Relaxed structures: AuSn5P4

Films of AuSn5P4 with (100) faces were cut to different thicknesses. Each has the bulk's composition, and bare surfaces. Indices refer to the conventional cell of the ordered crystal (I4/mmm). The in-plane lattice was held at the bulk's, and all atoms relaxed.

The (100) surface of AuSn5P4 (I4/mmm), 3.9 Å film, relaxed in PBEsol:
20
Lattice="27.669 0 0 0 3.9234 0 0 0 14.9591" pbc="T T F"
P 8.025 1.962 6.127
P 19.644 1.962 6.127
Au 13.835 1.962 6.401
Sn 11.096 1.962 6.478
Sn 16.573 1.962 6.478
Sn 0 1.962 6.632
P 2.943 1.962 6.769
P 24.726 1.962 6.769
Sn 5.527 1.962 7.196
Sn 22.142 1.962 7.196
Sn 8.307 0 7.763
Sn 19.362 0 7.763
P 10.892 0 8.19
P 16.777 0 8.19
Sn 13.835 0 8.327
Sn 2.739 0 8.481
Sn 24.93 0 8.481
Au 0 0 8.558
P 5.81 0 8.832
P 21.859 0 8.832

The (100) surface of AuSn5P4 (I4/mmm), 5.9 Å film, relaxed in PBEsol (doubtful: the cell's symmetry or starting geometry may have kept it from a lower structure):
30
Lattice="27.669 0 0 0 3.9234 0 0 0 16.9181" pbc="T T F"
Sn 0 1.962 6.513
Au 13.835 1.962 6.485
P 2.844 1.962 6.584
Sn 5.524 1.962 6.58
P 8.336 1.962 6.592
Sn 11.014 1.962 6.566
Sn 16.655 1.962 6.566
P 19.333 1.962 6.592
Sn 22.145 1.962 6.58
P 24.825 1.962 6.584
Au 0 0 8.459
Sn 2.874 0 8.459
P 5.583 0 8.459
Sn 8.303 0 8.459
P 11.069 0 8.459
Sn 13.835 0 8.459
P 16.6 0 8.459
Sn 19.366 0 8.459
P 22.086 0 8.459
Sn 24.795 0 8.459
P 2.844 1.962 10.334
Sn 5.524 1.962 10.338
P 8.336 1.962 10.326
P 19.333 1.962 10.326
Sn 22.145 1.962 10.338
P 24.825 1.962 10.334
Sn 0 1.962 10.405
Sn 11.014 1.962 10.353
Au 13.835 1.962 10.433
Sn 16.655 1.962 10.353

The (100) surface of AuSn5P4 (I4/mmm), 5.9 Å film, relaxed in r2SCAN (doubtful: the cell's symmetry or starting geometry may have kept it from a lower structure):
30
Lattice="27.8789 0 0 0 3.9512 0 0 0 16.9181" pbc="T T F"
Sn 0 1.976 6.493
Au 13.939 1.976 6.481
P 2.875 1.976 6.614
Sn 5.555 1.976 6.582
P 8.445 1.976 6.6
Sn 11.098 1.976 6.568
Sn 16.781 1.976 6.568
P 19.434 1.976 6.6
Sn 22.324 1.976 6.582
P 25.004 1.976 6.614
Au 0 0 8.459
Sn 2.927 0 8.459
P 5.667 0 8.459
Sn 8.386 0 8.459
P 11.171 0 8.459
Sn 13.939 0 8.459
P 16.707 0 8.459
Sn 19.492 0 8.459
P 22.212 0 8.459
Sn 24.952 0 8.459
P 2.875 1.976 10.304
Sn 5.555 1.976 10.337
P 8.445 1.976 10.318
P 19.434 1.976 10.318
Sn 22.324 1.976 10.337
P 25.004 1.976 10.304
Sn 0 1.976 10.425
Sn 11.098 1.976 10.35
Au 13.939 1.976 10.437
Sn 16.781 1.976 10.35

The (100) surface of AuSn5P4 (I4/mmm), 7.8 Å film, relaxed in PBEsol:
40
Lattice="27.669 0 0 0 3.9234 0 0 0 18.8772" pbc="T T F"
P 2.877 1.962 6.298
P 24.792 1.962 6.298
Sn 0 1.962 6.4
P 8.264 1.962 6.45
P 19.405 1.962 6.45
Au 13.835 1.962 6.476
Sn 11.092 1.962 6.717
Sn 16.577 1.962 6.717
Sn 5.541 1.962 6.756
Sn 22.128 1.962 6.756
Sn 2.763 0 8.054
Sn 24.906 0 8.054
Sn 8.291 0 8.189
Sn 19.378 0 8.189
Au 0 0 8.35
P 5.56 0 8.509
P 10.992 0 8.455
Sn 13.835 0 8.458
P 16.677 0 8.455
P 22.109 0 8.509
Sn 0 1.962 10.42
P 2.843 1.962 10.422
P 8.274 1.962 10.368
P 19.395 1.962 10.368
P 24.826 1.962 10.422
Au 13.835 1.962 10.527
Sn 5.543 1.962 10.688
Sn 22.126 1.962 10.688
Sn 11.071 1.962 10.824
Sn 16.598 1.962 10.824
Sn 8.294 0 12.121
Sn 19.375 0 12.121
Sn 2.742 0 12.16
Sn 24.927 0 12.16
Au 0 0 12.401
P 5.571 0 12.428
P 22.098 0 12.428
Sn 13.835 0 12.477
P 10.958 0 12.579
P 16.711 0 12.579
